Relaxed structures: PdAuAgIn

Biaxial strain was applied to PdAuAgIn in the (100) plane. Positive strain is tensile. The atoms and the rest of the lattice relaxed, so that the only stress is the imposed one.

PdAuAgIn (I-4m2), relaxed in r2SCAN+SOC (our DFT code):
{"group": "I-4m2", "cell": {"a": 4.216, "c": 7.797}, "sites": [["Ag", "2d", 0, 0.5, 0.75], ["Au", "2b", 0, 0, 0.5], ["In", "2c", 0, 0.5, 0.25], ["Pd", "2a", 0, 0, 0]]}

PdAuAgIn (I-4m2), relaxed in TM (VASP):
{"group": "I-4m2", "cell": {"a": 4.144, "c": 7.922}, "sites": [["Ag", "2d", 0, 0.5, 0.75], ["Au", "2b", 0, 0, 0.5], ["In", "2c", 0, 0.5, 0.25], ["Pd", "2a", 0, 0, 0]]}

PdAuAgIn (I-4m2), relaxed in HISS (our DFT code):
{"group": "I-4m2", "cell": {"a": 4.256, "c": 7.689}, "sites": [["Ag", "2d", 0, 0.5, 0.75], ["Au", "2b", 0, 0, 0.5], ["In", "2c", 0, 0.5, 0.25], ["Pd", "2a", 0, 0, 0]]}

PdAuAgIn (I-4m2), -1.2% biaxial strain in the (100) plane, relaxed in r2SCAN (our DFT code):
{"group": "Imm2", "cell": {"a": 4.174, "b": 4.304, "c": 7.702}, "sites": [["Ag", "2b", 0, 0.5, 0.2503], ["Au", "2a", 0, 0, 0.4991], ["In", "2b", 0, 0.5, 0.7491], ["Pd", "2a", 0, 0, 0.0015]]}

PdAuAgIn (I-4m2), -1.2% biaxial strain in the (100) plane, relaxed in PBEsol (our DFT code):
{"group": "Imm2", "cell": {"a": 4.081, "b": 4.211, "c": 7.838}, "sites": [["Ag", "2b", 0, 0.5, 0.2503], ["Au", "2a", 0, 0, 0.4992], ["In", "2b", 0, 0.5, 0.7492], ["Pd", "2a", 0, 0, 0.0013]]}

PdAuAgIn (I-4m2), -1.2% biaxial strain in the (100) plane, relaxed in r2SCAN+SOC (our DFT code):
{"group": "Imm2", "cell": {"a": 4.166, "b": 4.294, "c": 7.703}, "sites": [["Ag", "2b", 0, 0.5, 0.2503], ["Au", "2a", 0, 0, 0.4991], ["In", "2b", 0, 0.5, 0.7492], ["Pd", "2a", 0, 0, 0.0015]]}

PdAuAgIn (I-4m2), -1.2% biaxial strain in the (100) plane, relaxed in TM (VASP):
{"group": "Imm2", "cell": {"a": 4.094, "b": 4.223, "c": 7.827}, "sites": [["Ag", "2b", 0, 0.5, 0.2502], ["Au", "2a", 0, 0, 0.4994], ["In", "2b", 0, 0.5, 0.7495], ["Pd", "2a", 0, 0, 0.0009]]}

PdAuAgIn (I-4m2), -1.2% biaxial strain in the (100) plane, relaxed in HSE06 (our DFT code):
{"group": "Imm2", "cell": {"a": 4.207, "b": 4.336, "c": 7.634}, "sites": [["Ag", "2b", 0, 0.5, 0.2505], ["Au", "2a", 0, 0, 0.4991], ["In", "2b", 0, 0.5, 0.7489], ["Pd", "2a", 0, 0, 0.0015]]}

PdAuAgIn (I-4m2), -1.2% biaxial strain in the (100) plane, relaxed in HISS (our DFT code):
{"group": "Imm2", "cell": {"a": 4.205, "b": 4.336, "c": 7.596}, "sites": [["Ag", "2b", 0, 0.5, 0.2506], ["Au", "2a", 0, 0, 0.4989], ["In", "2b", 0, 0.5, 0.7488], ["Pd", "2a", 0, 0, 0.0017]]}

PdAuAgIn (I-4m2), -2.4% biaxial strain in the (100) plane, relaxed in r2SCAN (our DFT code):
{"group": "Imm2", "cell": {"a": 4.123, "b": 4.381, "c": 7.608}, "sites": [["Ag", "2b", 0, 0.5, 0.2507], ["Au", "2a", 0, 0, 0.4983], ["In", "2b", 0, 0.5, 0.7483], ["Pd", "2a", 0, 0, 0.0027]]}

PdAuAgIn (I-4m2), -2.4% biaxial strain in the (100) plane, relaxed in PBEsol (our DFT code):
{"group": "Imm2", "cell": {"a": 4.032, "b": 4.284, "c": 7.743}, "sites": [["Ag", "2b", 0, 0.5, 0.2506], ["Au", "2a", 0, 0, 0.4986], ["In", "2b", 0, 0.5, 0.7485], ["Pd", "2a", 0, 0, 0.0023]]}

PdAuAgIn (I-4m2), -2.4% biaxial strain in the (100) plane, relaxed in r2SCAN+SOC (our DFT code):
{"group": "Imm2", "cell": {"a": 4.115, "b": 4.371, "c": 7.609}, "sites": [["Ag", "2b", 0, 0.5, 0.2506], ["Au", "2a", 0, 0, 0.4983], ["In", "2b", 0, 0.5, 0.7484], ["Pd", "2a", 0, 0, 0.0027]]}

PdAuAgIn (I-4m2), -2.4% biaxial strain in the (100) plane, relaxed in TM (VASP):
{"group": "Imm2", "cell": {"a": 4.044, "b": 4.293, "c": 7.732}, "sites": [["Ag", "2b", 0, 0.5, 0.2506], ["Au", "2a", 0, 0, 0.499], ["In", "2b", 0, 0.5, 0.7487], ["Pd", "2a", 0, 0, 0.0018]]}

PdAuAgIn (I-4m2), -2.4% biaxial strain in the (100) plane, relaxed in HSE06 (our DFT code):
{"group": "Imm2", "cell": {"a": 4.156, "b": 4.404, "c": 7.541}, "sites": [["Ag", "2b", 0, 0.5, 0.2509], ["Au", "2a", 0, 0, 0.4982], ["In", "2b", 0, 0.5, 0.7481], ["Pd", "2a", 0, 0, 0.0029]]}

PdAuAgIn (I-4m2), -2.4% biaxial strain in the (100) plane, relaxed in HISS (our DFT code):
{"group": "Imm2", "cell": {"a": 4.154, "b": 4.404, "c": 7.504}, "sites": [["Ag", "2b", 0, 0.5, 0.2509], ["Au", "2a", 0, 0, 0.498], ["In", "2b", 0, 0.5, 0.7479], ["Pd", "2a", 0, 0, 0.0032]]}

PdAuAgIn (I-4m2), -3.6% biaxial strain in the (100) plane, relaxed in r2SCAN (our DFT code):
{"group": "Imm2", "cell": {"a": 4.073, "b": 4.454, "c": 7.515}, "sites": [["Ag", "2b", 0, 0.5, 0.2511], ["Au", "2a", 0, 0, 0.4978], ["In", "2b", 0, 0.5, 0.7476], ["Pd", "2a", 0, 0, 0.0036]]}

PdAuAgIn (I-4m2), -3.6% biaxial strain in the (100) plane, relaxed in PBEsol (our DFT code):
{"group": "Imm2", "cell": {"a": 3.982, "b": 4.357, "c": 7.648}, "sites": [["Ag", "2b", 0, 0.5, 0.2509], ["Au", "2a", 0, 0, 0.498], ["In", "2b", 0, 0.5, 0.7479], ["Pd", "2a", 0, 0, 0.0031]]}

PdAuAgIn (I-4m2), -3.6% biaxial strain in the (100) plane, relaxed in r2SCAN+SOC (our DFT code):
{"group": "Imm2", "cell": {"a": 4.064, "b": 4.445, "c": 7.516}, "sites": [["Ag", "2b", 0, 0.5, 0.2509], ["Au", "2a", 0, 0, 0.4977], ["In", "2b", 0, 0.5, 0.7478], ["Pd", "2a", 0, 0, 0.0036]]}

PdAuAgIn (I-4m2), -3.6% biaxial strain in the (100) plane, relaxed in TM (VASP):
{"group": "Imm2", "cell": {"a": 3.995, "b": 4.363, "c": 7.637}, "sites": [["Ag", "2b", 0, 0.5, 0.2509], ["Au", "2a", 0, 0, 0.4986], ["In", "2b", 0, 0.5, 0.7481], ["Pd", "2a", 0, 0, 0.0024]]}

PdAuAgIn (I-4m2), -3.6% biaxial strain in the (100) plane, relaxed in HSE06 (our DFT code):
{"group": "Imm2", "cell": {"a": 4.105, "b": 4.471, "c": 7.449}, "sites": [["Ag", "2b", 0, 0.5, 0.2513], ["Au", "2a", 0, 0, 0.4976], ["In", "2b", 0, 0.5, 0.7474], ["Pd", "2a", 0, 0, 0.0038]]}

PdAuAgIn (I-4m2), -3.6% biaxial strain in the (100) plane, relaxed in HISS (our DFT code):
{"group": "Imm2", "cell": {"a": 4.103, "b": 4.47, "c": 7.412}, "sites": [["Ag", "2b", 0, 0.5, 0.2513], ["Au", "2a", 0, 0, 0.4973], ["In", "2b", 0, 0.5, 0.7472], ["Pd", "2a", 0, 0, 0.0041]]}

PdAuAgIn (I-4m2), -3.6% biaxial strain in the (100) plane, other dimensions held, relaxed in r2SCAN (our DFT code):
{"group": "Imm2", "cell": {"a": 4.073, "b": 4.225, "c": 7.515}, "sites": [["Ag", "2b", 0, 0.5, 0.2505], ["Au", "2a", 0, 0, 0.4993], ["In", "2b", 0, 0.5, 0.7491], ["Pd", "2a", 0, 0, 0.0012]]}

PdAuAgIn (I-4m2), -3.6% biaxial strain in the (100) plane, other dimensions held, relaxed in PBEsol (our DFT code):
{"group": "Imm2", "cell": {"a": 3.982, "b": 4.131, "c": 7.648}, "sites": [["Ag", "2b", 0, 0.5, 0.2504], ["Au", "2a", 0, 0, 0.4993], ["In", "2b", 0, 0.5, 0.7492], ["Pd", "2a", 0, 0, 0.0011]]}

PdAuAgIn (I-4m2), -3.6% biaxial strain in the (100) plane, other dimensions held, relaxed in r2SCAN+SOC (our DFT code):
{"group": "Imm2", "cell": {"a": 4.064, "b": 4.216, "c": 7.516}, "sites": [["Ag", "2b", 0, 0.5, 0.2504], ["Au", "2a", 0, 0, 0.4992], ["In", "2b", 0, 0.5, 0.7491], ["Pd", "2a", 0, 0, 0.0012]]}

PdAuAgIn (I-4m2), -3.6% biaxial strain in the (100) plane, other dimensions held, relaxed in TM (VASP):
{"group": "Imm2", "cell": {"a": 3.995, "b": 4.144, "c": 7.637}, "sites": [["Ag", "2b", 0, 0.5, 0.2505], ["Au", "2a", 0, 0, 0.4996], ["In", "2b", 0, 0.5, 0.7492], ["Pd", "2a", 0, 0, 0.0008]]}

PdAuAgIn (I-4m2), -3.6% biaxial strain in the (100) plane, other dimensions held, relaxed in HSE06 (our DFT code):
{"group": "Imm2", "cell": {"a": 4.105, "b": 4.258, "c": 7.449}, "sites": [["Ag", "2b", 0, 0.5, 0.2506], ["Au", "2a", 0, 0, 0.4992], ["In", "2b", 0, 0.5, 0.7489], ["Pd", "2a", 0, 0, 0.0013]]}

PdAuAgIn (I-4m2), -3.6% biaxial strain in the (100) plane, other dimensions held, relaxed in HISS (our DFT code):
{"group": "Imm2", "cell": {"a": 4.103, "b": 4.256, "c": 7.412}, "sites": [["Ag", "2b", 0, 0.5, 0.2506], ["Au", "2a", 0, 0, 0.4991], ["In", "2b", 0, 0.5, 0.7488], ["Pd", "2a", 0, 0, 0.0014]]}
